Hexagonal CaPtGa from first principles

The starting structure is a calculated one from the Alexandria database (agm001260569).

How was it computed?
The geometry is from r2SCAN (our DFT code, 500 eV cutoff) under symmetry constraints. Single-point runs followed with the hybrid HSE06 (our DFT code). Values from PBEsol (our DFT code) and the machine-learned potential PET-MAD-S 1.6 follow a separate relaxation.

Computing times, on virtual CPUs of a shared AMD EPYC server
Method | k-points | One run
r2SCAN (our DFT code) | 10×10×10 | 28 s on 1 CPU
r2SCAN (VASP) | 10×10×10 | not given
PBEsol (our DFT code) | 10×10×10 | 23 s on 1 CPU
r2SCAN+SOC (our DFT code) | 10×10×10 | 57 s on 1 CPU
MS-PBEl (VASP) | 10×10×10 | not given
HSE06 (our DFT code) | 10×10×10 | 34 s on 6 CPUs
HISS (our DFT code) | 10×10×10 | 39 s on 6 CPUs
PET-MAD-S 1.6 | n/a | under 1 s on 1 CPU
One run is the wall time to compute the 3-atom cell from scratch, at fixed geometry with those k-points, plus any analysis of its bands, orbitals and charges, which differs between methods.

The Fermi velocity is from interpolated bands, which at times puts it 10 to 20% too low. HSE06 tends to make a metal's bands too wide and its moments too large, so a GGA is often nearer to measurement. The density of states is a broadened average over interpolated bands, and can be 20% or more from the value at the Fermi level itself.

Where are the atoms?
The crystal is hexagonal (P-6m2). Its primitive cell in POSCAR format:
CaPtGa
1.0
4.2807 0 0
-2.1403 3.7072 0
0 0 4.0712
Ca Ga Pt
1 1 1
Direct
0 0 0
0.6667 0.3333 0.5
0.3333 0.6667 0.5

What is known of its stability?
At 0 K, PBEsol finds no imaginary vibration at the zone centre.

What does the calculation predict?
Property | r2SCAN | HSE06 | PBEsol | PET-MAD-S 1.6
Formation energy (eV/atom) | −0.916 | n/a | −0.808 | −0.944
Volume per atom (Å³) | 21.54 | n/a | 20.76 | 21.83
Bulk modulus (GPa) | n/a | n/a | 73 | 70
Density of states at E_F (states/eV per atom) | 0.54 | 0.48 | 0.57 | n/a
Shear modulus (GPa) | n/a | n/a | 23 | 25
Debye temperature from elasticity (K) | n/a | n/a | 204 | 214
Highest phonon at Γ (cm⁻¹) | n/a | n/a | 221 | 219
Mean Fermi velocity (10⁵ m/s) | 6.6 | 7.7 | 6.2 | n/a

It has no band gap in r2SCAN. It has none in HSE06 or HISS either.